Relaxed structures: CdZnSSe

The amount of P in CdZnSSe was varied, by putting it in place of one S atom in cells of 28 and 16 atoms. In each cell the atoms and the lattice relaxed.

P substituting for S in CdZnSSe (R3m), 14.3% P, relaxed in PBE (Quantum ESPRESSO):
{"group": "R3", "cell": {"a": 10.749, "c": 20.672}, "sites": [["Cd", "3a", 0, 0, 0.2032], ["Cd", "9b", 0.0485, 0.8112, 0.8743], ["Cd", "9b", 0.1454, 0.4265, 0.2064], ["P", "3a", 0, 0, 0.0834], ["S", "9b", 0.0467, 0.8103, 0.7509], ["S", "9b", 0.1432, 0.4296, 0.0836], ["Se", "3a", 0, 0, 0.5975], ["Se", "9b", 0.0456, 0.8098, 0.2654], ["Se", "9b", 0.1406, 0.4244, 0.597], ["Zn", "3a", 0, 0, 0.7186], ["Zn", "9b", 0.0478, 0.8092, 0.3856], ["Zn", "9b", 0.1496, 0.4363, 0.7192]]}

P substituting for S in CdZnSSe (R3m), 25% P, relaxed in PBE (Quantum ESPRESSO):
{"group": "R3m", "cell": {"a": 8.151, "c": 20.518}, "sites": [["Cd", "3a", 0, 0, 0.989], ["Cd", "9b", 0.168, 0.3361, 0.3268], ["P", "3a", 0, 0, 0.8673], ["S", "9b", 0.0005, 0.5002, 0.8694], ["Se", "3a", 0, 0, 0.3825], ["Se", "9b", 0.1687, 0.3375, 0.7168], ["Zn", "3a", 0, 0, 0.504], ["Zn", "9b", 0.0078, 0.5039, 0.5061]]}
